Relaxed structures: Ru2PtAl3

Films of Ru2PtAl3 with (101) faces were cut to different thicknesses. Each has the bulk's composition, and bare surfaces. Indices refer to the conventional cell of the ordered crystal (P4/mmm). On the cubic axes of the simpler crystal in which Ru and Pt aren't told apart, (101) is of the type {310}. The in-plane lattice was held at the bulk's, and all atoms relaxed.

The (101) surface of Ru2PtAl3 (P4/mmm), 5.7 Å film, relaxed in r2SCAN:
12
Lattice="9.4117 0 0 0 3.0192 0 0 0 17.7546" pbc="T T F"
Al 0.844 1.51 6.605
Ru 5.692 0 6.741
Pt 8.387 0 7.348
Al 3.847 1.51 7.554
Ru 1.898 0 8.206
Al 6.479 1.51 8.508
Al 0.025 1.51 9.247
Ru 4.607 0 9.548
Al 2.657 1.51 10.201
Pt 7.529 0 10.406
Ru 0.813 0 11.014
Al 5.66 1.51 11.15

The (101) surface of Ru2PtAl3 (P4/mmm), 5.7 Å film, relaxed in PBEsol:
12
Lattice="9.394 0 0 0 3.0127 0 0 0 17.7546" pbc="T T F"
Al 0.861 1.506 6.604
Ru 5.695 0 6.757
Pt 8.375 0 7.333
Al 3.824 1.506 7.528
Ru 1.891 0 8.229
Al 6.488 1.506 8.52
Al 0.005 1.506 9.235
Ru 4.601 0 9.526
Al 2.668 1.506 10.226
Pt 7.512 0 10.422
Ru 0.798 0 10.998
Al 5.631 1.506 11.15

The (101) surface of Ru2PtAl3 (P4/mmm), 8.6 Å film, relaxed in r2SCAN:
18
Lattice="9.4117 0 0 0 3.0192 0 0 0 20.6088" pbc="T T F"
Ru 5.669 0 6.647
Al 0.83 1.51 6.692
Pt 8.383 0 7.413
Al 3.823 1.51 7.522
Ru 1.892 0 8.295
Al 6.436 1.51 8.414
Al 0.037 1.51 9.326
Ru 4.66 0 9.442
Pt 7.474 0 10.304
Al 2.768 1.51 10.304
Ru 0.875 0 11.166
Al 5.499 1.51 11.282
Al 8.511 1.51 12.195
Ru 3.644 0 12.314
Al 1.712 1.51 13.087
Pt 6.565 0 13.196
Al 4.706 1.51 13.917
Ru 9.278 0 13.961

The (101) surface of Ru2PtAl3 (P4/mmm), 8.6 Å film, relaxed in PBEsol:
18
Lattice="9.394 0 0 0 3.0127 0 0 0 20.6088" pbc="T T F"
Ru 5.662 0 6.663
Al 0.836 1.506 6.693
Pt 8.368 0 7.42
Al 3.802 1.506 7.501
Ru 1.887 0 8.312
Al 6.437 1.506 8.423
Al 0.036 1.506 9.333
Ru 4.651 0 9.432
Pt 7.46 0 10.304
Al 2.763 1.506 10.304
Ru 0.874 0 11.177
Al 5.489 1.506 11.276
Al 8.482 1.506 12.185
Ru 3.638 0 12.297
Al 1.723 1.506 13.107
Pt 6.551 0 13.189
Ru 9.257 0 13.946
Al 4.689 1.506 13.916

The (101) surface of Ru2PtAl3 (P4/mmm), 11.4 Å film, relaxed in r2SCAN:
24
Lattice="9.4117 0 0 0 3.0192 0 0 0 23.4629" pbc="T T F"
Ru 5.68 0 6.629
Al 0.805 1.51 6.718
Pt 8.378 0 7.473
Al 3.813 1.51 7.482
Ru 1.883 0 8.3
Al 6.431 1.51 8.418
Ru 4.641 0 9.389
Al 0.038 1.51 9.369
Pt 7.455 0 10.343
Al 2.766 1.51 10.317
Ru 0.879 0 11.209
Al 5.444 1.51 11.24
Al 8.534 1.51 12.223
Ru 3.688 0 12.254
Pt 6.523 0 13.12
Al 1.801 1.51 13.146
Ru 9.337 0 14.074
Al 4.529 1.51 14.094
Al 7.547 1.51 15.045
Ru 2.684 0 15.163
Pt 5.601 0 15.99
Al 0.754 1.51 15.981
Al 3.762 1.51 16.745
Ru 8.298 0 16.834

The (101) surface of Ru2PtAl3 (P4/mmm), 11.4 Å film, relaxed in PBEsol:
24
Lattice="9.394 0 0 0 3.0127 0 0 0 23.4629" pbc="T T F"
Ru 5.673 0 6.654
Al 0.811 1.506 6.717
Pt 8.363 0 7.482
Al 3.792 1.506 7.465
Ru 1.879 0 8.316
Al 6.434 1.506 8.436
Ru 4.629 0 9.383
Al 0.036 1.506 9.372
Pt 7.443 0 10.35
Al 2.758 1.506 10.319
Ru 0.875 0 11.216
Al 5.436 1.506 11.233
Ru 3.683 0 12.247
Al 8.516 1.506 12.23
Pt 6.509 0 13.113
Al 1.8 1.506 13.144
Ru 9.323 0 14.08
Al 4.522 1.506 14.09
Al 7.518 1.506 15.027
Ru 2.679 0 15.147
Pt 5.589 0 15.981
Al 0.766 1.506 15.998
Al 3.747 1.506 16.746
Ru 8.279 0 16.809
